Relaxed structures: Ba5YC6

A uniaxial stress strained Ba5YC6 along [010]. Positive strain is tensile. Indices refer to the conventional cell of the ordered crystal (C2/m). The atoms and the rest of the lattice relaxed, so that the only stress is the imposed one.

Ba5YC6 (C2/m), -1.5% uniaxial strain along [010], relaxed in PBEsol (Quantum ESPRESSO):
{"group": "C2/m", "cell": {"a": 6.867, "b": 11.899, "c": 6.993, "beta": 110.37}, "sites": [["Ba", "2a", 0, 0, 0], ["Ba", "4g", 0, 0.3329, 0], ["Ba", "4h", 0, 0.1673, 0.5], ["C", "4i", 0.2034, 0.5, 0.2864], ["C", "8j", 0.2138, 0.3577, 0.7296], ["Y", "2d", 0, 0.5, 0.5]]}

Ba5YC6 (C2/m), -0.75% uniaxial strain along [010], relaxed in PBEsol (Quantum ESPRESSO):
{"group": "C2/m", "cell": {"a": 6.829, "b": 11.989, "c": 6.992, "beta": 110.48}, "sites": [["Ba", "2a", 0, 0, 0], ["Ba", "4g", 0, 0.3325, 0], ["Ba", "4h", 0, 0.1672, 0.5], ["C", "4i", 0.2009, 0.5, 0.2846], ["C", "8j", 0.2135, 0.3574, 0.7288], ["Y", "2d", 0, 0.5, 0.5]]}

Ba5YC6 (C2/m), +0.75% uniaxial strain along [010], relaxed in PBEsol (Quantum ESPRESSO):
{"group": "C2/m", "cell": {"a": 6.727, "b": 12.171, "c": 7.016, "beta": 110.72}, "sites": [["Ba", "2a", 0, 0, 0], ["Ba", "4g", 0, 0.3312, 0], ["Ba", "4h", 0, 0.1665, 0.5], ["C", "4i", 0.193, 0.5, 0.2782], ["C", "8j", 0.2124, 0.357, 0.7264], ["Y", "2d", 0, 0.5, 0.5]]}

Ba5YC6 (C2/m), +1.5% uniaxial strain along [010], other dimensions held, relaxed in PBEsol (Quantum ESPRESSO):
{"group": "C2/m", "cell": {"a": 6.79, "b": 12.261, "c": 6.992, "beta": 110.57}, "sites": [["Ba", "2a", 0, 0, 0], ["Ba", "4g", 0, 0.3327, 0], ["Ba", "4h", 0, 0.167, 0.5], ["C", "4i", 0.197, 0.5, 0.2817], ["C", "8j", 0.2125, 0.3577, 0.7266], ["Y", "2d", 0, 0.5, 0.5]]}
